ZrSn2S3Se3 (Cm)

The starting structure is that of SnS2 (P-3m1), with 1/2 of the S replaced by Se and 1/3 of the Sn replaced by Zr in one ordered arrangement.

Method
We optimised the atoms and lattice with plane-wave r2SCAN+D3(BJ) in VASP, keeping the symmetry. We then ran the hybrid PBE0@PBE (GPAW) on the result. For comparison we relaxed it with rev-vdW-DF2 (VASP).

Computing times, on virtual CPUs of a shared Intel Xeon server
Method | k-points | One run
r2SCAN+D3(BJ) (VASP) | 6×4×6 | not given
r2SCAN+D3(BJ) (GPAW) | 6×4×6 | 11 min on 8 CPUs
rev-vdW-DF2 (VASP) | 6×4×6 | not given
GLLB-SC (GPAW) | 6×4×6 | 4.8 min on 2 CPUs
PBE0@PBE (GPAW) | 4×2×4 | 6.5 min on 4 CPUs
One run is the wall time to compute the 9-atom cell from scratch, at fixed geometry with those k-points, plus any analysis of its bands, orbitals and charges, which differs between methods.

The formation energy's elemental references include the S8 molecule.

Properties
Band gap (eV): r2SCAN+D3(BJ) gives 0.65, PBE0@PBE gives 1.81, rev-vdW-DF2 gives 0.24
Formation energy (eV/atom): r2SCAN+D3(BJ) gives −0.866, rev-vdW-DF2 gives −0.748
Volume per atom (Å³): r2SCAN+D3(BJ) gives 24.76, rev-vdW-DF2 gives 24.80
Harmonic-mean electron mass (m_e): r2SCAN+D3(BJ) gives 0.761

In r2SCAN+D3(BJ) the gap is indirect; the valence edge is mainly Se p; the conduction edge is mainly Zr d and Sn s.

Stability
At 0 K, the machine-learned potential MACE-MPA-0+D3(BJ) finds no imaginary vibration in a supercell of 72 atoms.

Structure
The crystal is monoclinic (Cm). Its primitive cell in JSON:
{"lattice_angstrom": [[0.0, 3.7395, 0.0], [0.0625, 0.0, 6.0991], [9.7725, -1.8698, 0.1005]], "species": ["S", "S", "S", "Se", "Se", "Se", "Zr", "Sn", "Sn"], "fractional": [[0.4402, 0.2545, 0.8805], [0.7763, 0.228, 0.5526], [0.1153, 0.2437, 0.2307], [0.8948, 0.7512, 0.7896], [0.2223, 0.7314, 0.4447], [0.5518, 0.761, 0.1035], [0.0013, 0.0479, 0.0025], [0.332, 0.9905, 0.6639], [0.666, 0.9918, 0.3319]]}